EuCrPb3 (Pbcm)

The starting structure is that of SmCrSb3 (Pbcm), with Sm replaced by Eu, and Sb replaced by Pb.

VASP relaxed the atoms and the lattice in PBE+U, with PBE PAW potentials (Cr_pv, Eu, Pb_d), a 520 eV cutoff, Gaussian smearing of 0.1 eV, U = 6 eV on Eu f and 2×4×4 k-points along the computed cell's own vectors. The spins are collinear and spin–orbit coupling is left out, so no moment has an orbital part. An atom's moment is the part within a sphere round it, so the atoms' moments needn't add up to the cell's. In a test, such moments on V to Ni lay typically 0.2 to 0.4 μB from measured ordered moments. In a test, a search of spin orders like the one below ended with antiparallel spins for three in four known antiferromagnets, and with parallel ones for seven in eight ferromagnets.

Computing times, on virtual CPUs of a shared Intel Xeon server
Method | k-points | Work | Runs | Total CPU time
PBE+U (VASP) | 2×4×4 | 1 cell of 20 atoms, relaxed | 7 | 110 h
A total includes any relaxation, mostly from another method's geometry, and further runs for band edges, spin states, other properties or references, whose cells and meshes can differ.

The PBE+U formation energy is against the pure elements, each relaxed by the same method, and has no fitted corrections. In a test on known compounds, such values lay typically 0.05 eV per atom from measured enthalpies, and over 0.18 in one case of ten.

Property | Method and value
Net spin moment of the 20-atom cell | PBE+U gives 16.15 μB
Formation energy | PBE+U gives 0.077 eV/atom
Volume | PBE+U gives 29.54 Å³ per atom

In PBE+U the state given has antiparallel spins that don't cancel, and no gap or one of under 0.1 eV. Its spins started with sizes of 3 μB on Cr and 7 μB on Eu. The crystal was first relaxed from a start with the spin of Eu opposed to those of the 3d metals, and two other patterns of signs were then tried at that geometry. The first state is the one given. The nearest other had antiparallel spins that cancel, and lay 32 meV per atom of Cr or Eu above it. An order that wasn't tried may lie lower. The relaxation kept the symmetry of the atoms and their starting spins. Any distortions of under 0.02 Å were then averaged out.

As the formation energy is positive, the crystal is unstable against its elements in this method.

The crystal is orthorhombic, Pbcm (No. 57), with a = 13.410 Å, b = 6.777 Å, c = 6.501 Å. These and the sites are of the conventional cell, and the computed one has 20 atoms.

Element | Site | Position | Spin moment in PBE+U (μB)
Cr | 4c | 0.1177, 3/4, 0 | −3.31
Eu | 4d | 0.2977, 0.0447, 1/4 | 6.78
Pb | 4c | 0.5253, 1/4, 0 | 0.00
Pb | 4d | 0.0404, 0.0806, 1/4 | 0.08
Pb | 4d | 0.2493, 0.5305, 1/4 | 0.12